Relaxed structures: WMoO6

One point defect at a time was put into WMoO6: O vacancy (site 1 of 6); W vacancy; W interstitial. The perfect cell has 32 atoms. Its lattice was held, and the atoms relaxed.

WMoO6 (Pc), relaxed in r2SCAN:
{"group": "Pc", "cell": {"a": 5.281, "b": 5.157, "c": 7.759, "beta": 91.65}, "sites": [["Mo", "2a", 0.7439, 0.0187, 0.7075], ["O", "2a", 0.0334, 0.2169, 0.287], ["O", "2a", 0.2523, 0.4286, 0.0068], ["O", "2a", 0.4577, 0.2088, 0.713], ["O", "2a", 0.5434, 0.2901, 0.2881], ["O", "2a", 0.747, 0.0769, 0.9958], ["O", "2a", 0.9662, 0.2809, 0.7129], ["W", "2a", 0.2561, 0.4805, 0.2887]]}

A neutral O vacancy (site 1 of 6) in WMoO6 (Pc), 32-atom cell, relaxed in r2SCAN:
31
Lattice="-5.2805 5.1573 0.0072 -5.2805 -5.1573 0.0072 5.0676 0 7.7492" pbc="T T T"
O -1.577 0.15 0.028
O -3.927 2.217 0.046
O -3.836 -2.744 0.105
Mo -6.62 0.105 1.622
O -5.323 -1.357 1.651
Mo -1.334 0.008 1.716
O -5.46 3.726 1.7
O -8.055 -1.137 1.774
O -2.516 -3.591 2.142
W -4.098 -2.627 2.216
O 0.089 1.116 2.192
O -5.211 1.184 2.162
O -2.576 1.349 2.219
W -3.979 2.61 2.229
O -1.527 -0.427 3.8
O -6.608 -0.295 3.848
O -4.035 -2.177 3.909
O -4.121 2.88 3.951
Mo -6.725 -0.171 5.549
Mo -1.536 0.092 5.473
O -0.341 1.464 5.482
O -3.026 1.086 5.559
O 2.298 1.072 5.558
O -0.363 -3.707 5.795
O -2.615 3.623 5.913
W 1.03 -2.544 6.102
O -2.591 -1.475 6.089
O -5.266 -1.146 6.073
O 0.005 -1.063 6.072
W 1.291 2.516 6.077
O -1.548 0.393 7.687

A neutral O vacancy (site 1 of 6) in WMoO6 (Pc), 32-atom cell, relaxed in PBEsol:
31
Lattice="-5.307 5.2422 -0.024 -5.307 -5.2422 -0.024 5.1389 0 7.7698" pbc="T T T"
O -1.546 -0.095 0.046
O -3.977 2.486 0.046
O -3.838 -2.519 0.093
Mo -6.651 0.091 1.639
O -5.393 -1.392 1.818
Mo -1.294 -0.023 1.759
O -8.08 -1.18 1.884
O -5.471 3.781 1.865
O -2.53 -3.698 1.965
O 0.123 1.128 1.989
O -5.208 1.192 1.955
O -2.561 1.366 2.034
W -4.11 -2.68 2.105
W -3.959 2.612 2.167
O -1.561 -0.224 3.771
O -6.632 -0.01 3.816
O -3.987 -2.438 3.855
O -4.123 2.652 3.935
Mo -6.764 -0.114 5.539
Mo -1.496 0.091 5.533
O -0.27 1.458 5.602
O -2.951 1.175 5.729
O -2.646 3.759 5.73
O 2.385 1.146 5.752
O -2.629 -1.442 5.932
O -5.3 -1.188 5.878
O -0.005 -1.141 5.863
O -0.289 -3.807 5.981
W 1.087 -2.596 6.058
W 1.289 2.607 6.05
O -1.488 0.152 7.676

A neutral W interstitial in WMoO6 (Pc), 32-atom cell, relaxed in r2SCAN:
33
Lattice="-5.2805 5.1573 0.0072 -5.2805 -5.1573 0.0072 5.0676 0 7.7492" pbc="T T T"
O -1.267 0.41 0.101
O -3.862 2.202 0.071
O -8.09 -1.032 1.629
O -2.842 -1.046 1.608
Mo -6.513 0.071 1.65
W -3.742 -2.624 1.684
O -5.437 3.707 1.738
O -5.489 -1.609 1.794
Mo -1.305 -0.007 2.044
W -3.965 2.673 1.985
O -2.302 -3.624 2.208
O -4.969 1.063 2.157
O 0.261 1.213 2.376
O -2.13 1.821 2.662
W -0.696 2.717 3.591
O -4.131 -2.133 3.871
O -6.645 -0.81 3.912
O -1.409 -0.387 3.868
O -4.074 2.954 3.885
O -0.499 1.72 5.194
O -0.385 -3.708 5.59
O 2.213 1.028 5.582
O -3.023 1.058 5.551
Mo -1.467 -0.05 5.673
W -4.131 2.561 5.678
O 0.07 -1.065 5.997
W 1.281 2.564 6.03
O -2.563 -1.543 6.086
Mo 3.803 -0.01 6.128
O -5.221 -1.128 6.232
O -2.617 3.64 6.158
O 1.153 -2.992 7.724
O -1.401 0.366 7.686

A neutral W interstitial in WMoO6 (Pc), 32-atom cell, relaxed in PBEsol:
33
Lattice="-5.307 5.2422 -0.024 -5.307 -5.2422 -0.024 5.1389 0 7.7698" pbc="T T T"
O -3.886 2.312 0.03
O -1.281 0.354 0.098
O -8.091 -1.083 1.621
Mo -6.536 0.038 1.64
W -3.731 -2.642 1.704
O -2.778 -1.094 1.659
O -5.42 3.802 1.744
O -5.474 -1.618 1.79
Mo -1.267 0.005 2.034
W -3.977 2.711 1.959
O -5.014 1.105 2.07
O -7.629 1.51 2.111
O 0.256 1.252 2.328
O -2.126 1.846 2.605
W -0.708 2.723 3.565
O -4.133 -2.23 3.826
O -6.645 -0.861 3.872
O -1.403 -0.318 3.858
O -4.072 2.918 3.854
O -0.46 1.732 5.18
O -0.316 -3.811 5.636
O -2.968 1.128 5.602
O 2.311 1.102 5.625
Mo -1.461 -0.029 5.679
W -4.134 2.612 5.682
O 0.051 -1.119 5.93
O -2.592 -1.505 6.005
W 1.313 2.623 5.988
Mo 3.857 -0.026 6.124
O -2.645 3.76 6.098
O -5.254 -1.176 6.156
O 1.207 -2.932 7.737
O -1.347 0.282 7.673
